Relaxed structures: RhPt2Pd8

Films of RhPt2Pd8 were cut with (001) or (110) faces. Each has the bulk's composition, and bare surfaces. Indices refer to the conventional cell of the ordered crystal (C2/m). The in-plane lattice was held at the bulk's, and all atoms relaxed.

The (110) surface of RhPt2Pd8 (C2/m), 11.2 Å film, relaxed in r2SCAN:
33
Lattice="6.1533 0.0056 0 -1.8127 7.0879 0 0 0 23.8195" pbc="T T F"
Pd -0.05 6.996 6.608
Pd 3.702 5.809 6.909
Pt 1.242 4.704 7.277
Pd 4.996 3.435 7.487
Pd 2.421 2.344 7.718
Rh 0.016 1.111 8.177
Pd 1.902 7.09 8.439
Pd -0.596 5.77 8.913
Pt 3.078 4.571 9.218
Pd 0.617 3.347 9.579
Pd 4.329 2.207 9.834
Pd 1.855 1.013 10.174
Pd 3.724 6.939 10.533
Pt 1.259 5.714 10.893
Pd 4.911 4.509 11.25
Pd 2.457 3.313 11.591
Rh 0.002 2.147 11.91
Pd 3.701 0.986 12.228
Pd -0.566 6.878 12.57
Pt 3.085 5.673 12.926
Pd 0.621 4.448 13.287
Pd 4.302 3.286 13.645
Pd 1.828 2.092 13.986
Pd 5.54 0.952 14.24
Pt 1.267 6.816 14.602
Pd -1.213 5.612 14.907
Pd 2.442 4.298 15.38
Rh -0.012 3.183 15.643
Pd 3.736 1.956 16.102
Pd 1.162 0.865 16.333
Pt 3.102 6.684 16.542
Pd 0.642 5.578 16.911
Pd 4.394 4.391 17.212

The (110) surface of RhPt2Pd8 (C2/m), 11.2 Å film, relaxed in PBEsol:
33
Lattice="6.1137 0 0 -1.8074 7.0267 0 0 0 23.8195" pbc="T T F"
Pd -0.046 6.928 6.649
Pd 3.676 5.76 6.944
Pt 1.23 4.653 7.299
Pd 4.952 3.403 7.529
Pd 2.407 2.307 7.765
Rh 0.011 1.095 8.196
Pd 1.883 7.008 8.473
Pd -0.6 5.717 8.93
Pt 3.059 4.524 9.234
Pd 0.612 3.319 9.586
Pd 4.297 2.18 9.856
Pd 1.837 1.002 10.191
Pd 3.691 6.87 10.544
Pt 1.245 5.665 10.898
Pd 4.885 4.464 11.254
Pd 2.438 3.285 11.59
Rh 0 2.128 11.91
Pd 3.675 0.971 12.23
Pd -0.579 6.818 12.565
Pt 3.061 5.618 12.921
Pd 0.615 4.413 13.275
Pd 4.277 3.254 13.628
Pd 1.817 2.076 13.963
Pd 5.502 0.937 14.233
Pt 1.248 6.759 14.586
Pd -1.207 5.565 14.89
Pd 2.423 4.275 15.346
Rh -0.011 3.161 15.624
Pd 3.707 1.948 16.054
Pd 1.161 0.853 16.29
Pt 3.076 6.629 16.52
Pd 0.631 5.523 16.876
Pd 4.352 4.355 17.171
